Relaxed structures: SnBiSbSe4

One point defect at a time was put into SnBiSbSe4: Bi vacancy; Sn-on-Bi antisite. The perfect cell has 28 atoms. Its lattice was held, and the atoms relaxed.

SnBiSbSe4 (R3m), relaxed in rev-vdW-DF2 (VASP):
{"group": "R3m", "cell": {"a": 4.152, "c": 39.163}, "sites": [["Bi", "3a", 0, 0, 0.4279], ["Sb", "3a", 0, 0, 0.5726], ["Se", "3a", 0, 0, 0.1351], ["Se", "3a", 0, 0, 0.2869], ["Se", "3a", 0, 0, 0.7113], ["Se", "3a", 0, 0, 0.8675], ["Sn", "3a", 0, 0, 0.9988]]}

SnBiSbSe4 (R3m), relaxed in LDA (CP2K):
{"group": "R3m", "cell": {"a": 4.089, "c": 37.975}, "sites": [["Bi", "3a", 0, 0, 0.4285], ["Sb", "3a", 0, 0, 0.572], ["Se", "3a", 0, 0, 0.1368], ["Se", "3a", 0, 0, 0.2869], ["Se", "3a", 0, 0, 0.7112], ["Se", "3a", 0, 0, 0.8657], ["Sn", "3a", 0, 0, 0.9989]]}

A neutral Bi vacancy in SnBiSbSe4 (R3m), 28-atom cell, relaxed in rev-vdW-DF2 (VASP):
{"group": "R3m", "cell": {"a": 8.304, "c": 39.163}, "sites": [["Bi", "9b", 0.1719, 0.3439, 0.4005], ["Sb", "3a", 0, 0, 0.9285], ["Sb", "9b", 0.1693, 0.3386, 0.2609], ["Se", "3a", 0, 0, 0.214], ["Se", "3a", 0, 0, 0.3617], ["Se", "3a", 0, 0, 0.6346], ["Se", "3a", 0, 0, 0.7891], ["Se", "9b", 0.005, 0.5025, 0.6333], ["Se", "9b", 0.0073, 0.5036, 0.2133], ["Se", "9b", 0.1719, 0.3438, 0.699], ["Se", "9b", 0.1735, 0.3469, 0.1267], ["Sn", "3a", 0, 0, 0.5], ["Sn", "9b", 0.1683, 0.3367, 0.8331]]}

A neutral Bi vacancy in SnBiSbSe4 (R3m), 28-atom cell, relaxed in LDA (CP2K):
{"group": "R3m", "cell": {"a": 8.179, "c": 37.975}, "sites": [["Bi", "9b", 0.1717, 0.3434, 0.4002], ["Sb", "3a", 0, 0, 0.9282], ["Sb", "9b", 0.1694, 0.3388, 0.2619], ["Se", "3a", 0, 0, 0.2138], ["Se", "3a", 0, 0, 0.3604], ["Se", "3a", 0, 0, 0.6369], ["Se", "3a", 0, 0, 0.7893], ["Se", "9b", 0.0036, 0.5018, 0.635], ["Se", "9b", 0.004, 0.502, 0.2132], ["Se", "9b", 0.171, 0.3419, 0.6969], ["Se", "9b", 0.1731, 0.3462, 0.1261], ["Sn", "3a", 0, 0, 0.4995], ["Sn", "9b", 0.1685, 0.337, 0.8333]]}

A neutral Sn-on-Bi antisite in SnBiSbSe4 (R3m), 28-atom cell, relaxed in rev-vdW-DF2 (VASP):
{"group": "R3m", "cell": {"a": 8.304, "c": 39.163}, "sites": [["Bi", "9b", 0.1671, 0.3342, 0.4048], ["Sb", "3a", 0, 0, 0.9259], ["Sb", "9b", 0.1667, 0.3335, 0.2613], ["Se", "3a", 0, 0, 0.2135], ["Se", "3a", 0, 0, 0.3646], ["Se", "3a", 0, 0, 0.634], ["Se", "3a", 0, 0, 0.7887], ["Se", "9b", 0.1667, 0.3334, 0.5466], ["Se", "9b", 0.1667, 0.3334, 0.9659], ["Se", "9b", 0.1675, 0.3351, 0.1227], ["Se", "9b", 0.1693, 0.3385, 0.6985], ["Sn", "3a", 0, 0, 0.072], ["Sn", "3a", 0, 0, 0.4984], ["Sn", "9b", 0.0004, 0.5002, 0.5012]]}

A neutral Sn-on-Bi antisite in SnBiSbSe4 (R3m), 28-atom cell, relaxed in LDA (CP2K):
{"group": "R3m", "cell": {"a": 8.179, "c": 37.975}, "sites": [["Bi", "9b", 0.1672, 0.3344, 0.4041], ["Sb", "3a", 0, 0, 0.9263], ["Sb", "9b", 0.1671, 0.3341, 0.262], ["Se", "3a", 0, 0, 0.2134], ["Se", "3a", 0, 0, 0.3626], ["Se", "3a", 0, 0, 0.6356], ["Se", "3a", 0, 0, 0.7889], ["Se", "9b", 0.0002, 0.5001, 0.6345], ["Se", "9b", 0.1668, 0.3335, 0.1228], ["Se", "9b", 0.1669, 0.3337, 0.5466], ["Se", "9b", 0.1693, 0.3386, 0.6968], ["Sn", "3a", 0, 0, 0.071], ["Sn", "3a", 0, 0, 0.4981], ["Sn", "9b", 0.167, 0.334, 0.8345]]}
